Relaxed structures: TiTa

A uniaxial stress strained TiTa along [100]. Positive strain is tensile. The atoms and the rest of the lattice relaxed, so that the only stress is the imposed one.

TiTa (Cmmm), -1.5% uniaxial strain along [100], relaxed in PBEsol (VASP):
{"group": "Cmmm", "cell": {"a": 3.185, "b": 4.621, "c": 4.613}, "sites": [["Ta", "2a", 0, 0, 0], ["Ti", "2c", 0, 0.5, 0.5]]}

TiTa (Cmmm), +1.5% uniaxial strain along [100], relaxed in PBEsol (VASP):
{"group": "Cmmm", "cell": {"a": 3.282, "b": 4.559, "c": 4.56}, "sites": [["Ta", "2a", 0, 0, 0], ["Ti", "2c", 0, 0.5, 0.5]]}

TiTa (Cmmm), +3% uniaxial strain along [100], relaxed in PBEsol (VASP):
{"group": "Cmmm", "cell": {"a": 3.33, "b": 4.531, "c": 4.533}, "sites": [["Ta", "2a", 0, 0, 0], ["Ti", "2c", 0, 0.5, 0.5]]}

TiTa (Cmmm), +3% uniaxial strain along [100], other dimensions held, relaxed in PBEsol (VASP):
{"group": "Cmmm", "cell": {"a": 3.33, "b": 4.588, "c": 4.587}, "sites": [["Ta", "2a", 0, 0, 0], ["Ti", "2c", 0, 0.5, 0.5]]}
